Magnetic moments of CdMn2O4 (Fddd)

The starting structure is Materials Project mp-18720.

VASP relaxed the atoms and the lattice in PBE+U, with PBE PAW potentials (O, Mn_pv, Cd), a 520 eV cutoff, Gaussian smearing of 0.05 eV, U = 3.9 eV on Mn d and 5×5×5 k-points along the computed cell's own vectors. r2SCAN was run once at that geometry, with no U, from the same starting spins. The spins are collinear and spin–orbit coupling is left out, so no moment has an orbital part. An atom's moment is the part within a sphere round it, so the atoms' moments needn't add up to the cell's. In a test, such moments on V to Ni lay typically 0.2 to 0.4 μB from measured ordered moments. In a test, a search of spin orders like the one below ended with antiparallel spins for three in four known antiferromagnets, and with parallel ones for seven in eight ferromagnets.

Computing times, on virtual CPUs of a shared server
Method | k-points | Work | Runs | Total CPU time
PBE+U (VASP) | 5×5×5 | 1 cell of 14 atoms, relaxed | 8 | 1.8 h
r2SCAN (VASP) | 5×5×5 | 1 cell of 14 atoms, fixed geometry | 1 | 22 min
A total includes any relaxation, mostly from another method's geometry, and further runs for band edges, spin states, other properties or references, whose cells and meshes can differ.

The PBE+U formation energy is against the pure elements, each relaxed by the same method but with no U on Mn. It includes the fitted corrections of Wang et al. (2021) that the Materials Project uses: −0.687 eV for each O and −1.668 eV for each Mn. In a test on known compounds, such values lay typically 0.05 eV per atom from measured enthalpies, and over 0.18 in one case of ten. It doesn't show whether the crystal is stable against other compounds.

The crystal is orthorhombic (Fddd). Its 14-atom cell in fractional coordinates:
a, b, c = 6.529, 6.529, 6.498 Å; α, β, γ = 125.76°, 125.76°, 80.6°
O 0.1746 0.3889 0.7829
O 0.6083 0.394 0.7829
O 0.6111 0.8254 0.2171
O 0.5754 0.8611 0.7171
O 0.144 0.8583 0.2829
O 0.1417 0.856 0.7171
O 0.606 0.3917 0.2171
O 0.1389 0.4246 0.2829
Mn 0.375 0.625 0.75
Mn 0.375 0.125 0.75
Mn 0.375 0.625 0.25
Mn 0.875 0.625 0.25
Cd 0.75 0.25 0.5
Cd 0 0 0

Spin moments in μB, in the same order of atoms:
PBE+U: 0.03 0.03 −0.03 0.03 −0.03 0.03 −0.03 −0.03 3.87 3.87 −3.87 −3.87 0.00 0.00
r2SCAN: 0.04 0.04 −0.04 0.04 −0.04 0.04 −0.04 −0.04 3.73 3.73 −3.73 −3.73 0.00 0.00

Property | Method and value
Net spin moment of the 14-atom cell | PBE+U gives 0.00 μB, r2SCAN gives 0.00 μB
Formation energy | PBE+U gives −1.870 eV/atom
Volume | PBE+U gives 12.54 Å³ per atom

In PBE+U the state given has antiparallel spins that cancel, and a gap at the computed k-points. Its spins started with sizes of 5 μB on Mn. The crystal was first relaxed from a start with parallel spins, and two other patterns of signs were then tried at that geometry. The lower lay 23 meV per atom of Mn below the first state, so it was relaxed in its turn and is the one given. The first had parallel spins, with a net moment of 16.00 μB for this cell. An order that wasn't tried may lie lower. The relaxation kept the symmetry of the atoms and their starting spins. Any distortions of under 0.02 Å were then averaged out. The crystal started in the space group I41/amd and ended in Fddd. That change may belong to this one state at 0 K, and need not be seen in a sample.